Relaxed structures: Ti

Films of Ti with (0001) faces were cut to different thicknesses. Each has the bulk's composition, and bare surfaces. The in-plane lattice was held at the bulk's, and all atoms relaxed.

The (0001) surface of Ti (P6/mmm), 14.9 Å film, relaxed in PBEsol (Quantum ESPRESSO):
16
Lattice="4.5153 0 0 -2.2576 3.9104 0 0 0 26.9936" pbc="T T F"
Ti 0 0 6.653
Ti 2.258 1.303 7.921
Ti 0 2.607 7.921
Ti 0 0 9.284
Ti 2.258 1.303 10.713
Ti 0 2.607 10.713
Ti 0 0 12.1
Ti 2.258 1.303 13.497
Ti 0 2.607 13.497
Ti 0 0 14.894
Ti 2.258 1.303 16.281
Ti 0 2.607 16.281
Ti 0 0 17.709
Ti 2.258 1.303 19.073
Ti 0 2.607 19.073
Ti 0 0 20.341
